Relaxed structures: TaNb3As2P2

In TaNb3As2P2, every P atom was replaced by N or Sb. Each began in the structure of TaNb3As2P2, and the atoms and the lattice relaxed within its symmetry.

TaNb3As2P2 (Cm), relaxed in PBEsol (GPAW):
{"group": "Cm", "cell": {"a": 11.951, "b": 3.36, "c": 6.789, "beta": 106.5}, "sites": [["As", "2a", 0.3327, 0, 0.9167], ["As", "2a", 0.3329, 0, 0.416], ["Nb", "2a", 0.0047, 0.5, 0.252], ["Nb", "2a", 0.0047, 0.5, 0.7527], ["Nb", "2a", 0.2456, 0.5, 0.1228], ["P", "2a", 0.0821, 0, 0.0411], ["P", "2a", 0.0824, 0, 0.5412], ["Ta", "2a", 0.2455, 0.5, 0.6227]]}

TaNb3As2P2 (Cm), relaxed in PBE (VASP):
{"group": "Cm", "cell": {"a": 12.118, "b": 3.395, "c": 6.864, "beta": 106.45}, "sites": [["As", "2a", 0.3325, 0, 0.9159], ["As", "2a", 0.3327, 0, 0.4168], ["Nb", "2a", 0.0046, 0.5, 0.252], ["Nb", "2a", 0.005, 0.5, 0.7528], ["Nb", "2a", 0.2452, 0.5, 0.1227], ["P", "2a", 0.0822, 0, 0.0412], ["P", "2a", 0.0832, 0, 0.5415], ["Ta", "2a", 0.2451, 0.5, 0.6224]]}

TaNb3As2P2 (Cm), relaxed in r2SCAN+rVV10 (VASP):
{"group": "Cm", "cell": {"a": 12.089, "b": 3.381, "c": 6.833, "beta": 106.42}, "sites": [["As", "2a", 0.1673, 0.5, 0.5829], ["As", "2a", 0.1675, 0.5, 0.0846], ["Nb", "2a", 0.2546, 0, 0.8772], ["Nb", "2a", 0.4954, 0, 0.2475], ["Nb", "2a", 0.4959, 0, 0.7482], ["P", "2a", 0.4163, 0.5, 0.4583], ["P", "2a", 0.4177, 0.5, 0.9587], ["Ta", "2a", 0.2547, 0, 0.3775]]}

TaNb3As2N2 (Cm), relaxed in PBEsol (GPAW):
{"group": "Cm", "cell": {"a": 11.754, "b": 3.05, "c": 6.427, "beta": 105.87}, "sites": [["As", "2a", 0.1622, 0.5, 0.5817], ["As", "2a", 0.1632, 0.5, 0.0811], ["N", "2a", 0.4155, 0.5, 0.4578], ["N", "2a", 0.4176, 0.5, 0.9587], ["Nb", "2a", 0.2705, 0, 0.8848], ["Nb", "2a", 0.4847, 0, 0.2408], ["Nb", "2a", 0.4849, 0, 0.744], ["Ta", "2a", 0.2708, 0, 0.3859]]}

TaNb3As2N2 (Cm), relaxed in r2SCAN+rVV10 (VASP):
{"group": "Cm", "cell": {"a": 11.843, "b": 3.085, "c": 6.486, "beta": 105.89}, "sites": [["As", "2a", 0.1631, 0.5, 0.5807], ["As", "2a", 0.1645, 0.5, 0.0831], ["N", "2a", 0.4135, 0.5, 0.457], ["N", "2a", 0.4177, 0.5, 0.9586], ["Nb", "2a", 0.2692, 0, 0.884], ["Nb", "2a", 0.4853, 0, 0.2408], ["Nb", "2a", 0.486, 0, 0.7449], ["Ta", "2a", 0.2702, 0, 0.3857]]}

TaNb3As2N2 (Cm), relaxed in PBE (CP2K):
{"group": "Cm", "cell": {"a": 11.899, "b": 3.088, "c": 6.524, "beta": 105.91}, "sites": [["As", "2a", 0.1629, 0.5, 0.5807], ["As", "2a", 0.1644, 0.5, 0.083], ["N", "2a", 0.4132, 0.5, 0.4568], ["N", "2a", 0.4176, 0.5, 0.9585], ["Nb", "2a", 0.2702, 0, 0.8844], ["Nb", "2a", 0.4846, 0, 0.2403], ["Nb", "2a", 0.4855, 0, 0.7448], ["Ta", "2a", 0.2712, 0, 0.3863]]}

TaNb3As2Sb2 (Cm), relaxed in PBEsol (GPAW):
{"group": "Cm", "cell": {"a": 12.448, "b": 3.59, "c": 7.047, "beta": 106.45}, "sites": [["As", "2a", 0.3312, 0, 0.9159], ["As", "2a", 0.3313, 0, 0.4153], ["Nb", "2a", 0.2592, 0.5, 0.1297], ["Nb", "2a", 0.4911, 0, 0.7458], ["Nb", "2a", 0.4913, 0, 0.2455], ["Sb", "2a", 0.0826, 0, 0.0414], ["Sb", "2a", 0.0832, 0, 0.5416], ["Ta", "2a", 0.2606, 0.5, 0.6301]]}

TaNb3As2Sb2 (Cm), relaxed in PBE (VASP):
{"group": "Cm", "cell": {"a": 12.643, "b": 3.63, "c": 7.14, "beta": 106.4}, "sites": [["As", "2a", 0.3312, 0, 0.9152], ["As", "2a", 0.3313, 0, 0.416], ["Nb", "2a", 0.2592, 0.5, 0.1298], ["Nb", "2a", 0.4907, 0, 0.2452], ["Nb", "2a", 0.4908, 0, 0.7455], ["Sb", "2a", 0.0826, 0, 0.0415], ["Sb", "2a", 0.0838, 0, 0.5417], ["Ta", "2a", 0.2609, 0.5, 0.6303]]}

TaNb3As2Sb2 (Cm), relaxed in r2SCAN+rVV10 (VASP):
{"group": "Cm", "cell": {"a": 12.603, "b": 3.61, "c": 7.1, "beta": 106.36}, "sites": [["As", "2a", 0.3312, 0, 0.9149], ["As", "2a", 0.3313, 0, 0.4164], ["Nb", "2a", 0.2591, 0.5, 0.1297], ["Nb", "2a", 0.4905, 0, 0.2452], ["Nb", "2a", 0.4907, 0, 0.7454], ["Sb", "2a", 0.0827, 0, 0.0416], ["Sb", "2a", 0.0842, 0, 0.5419], ["Ta", "2a", 0.2608, 0.5, 0.6302]]}
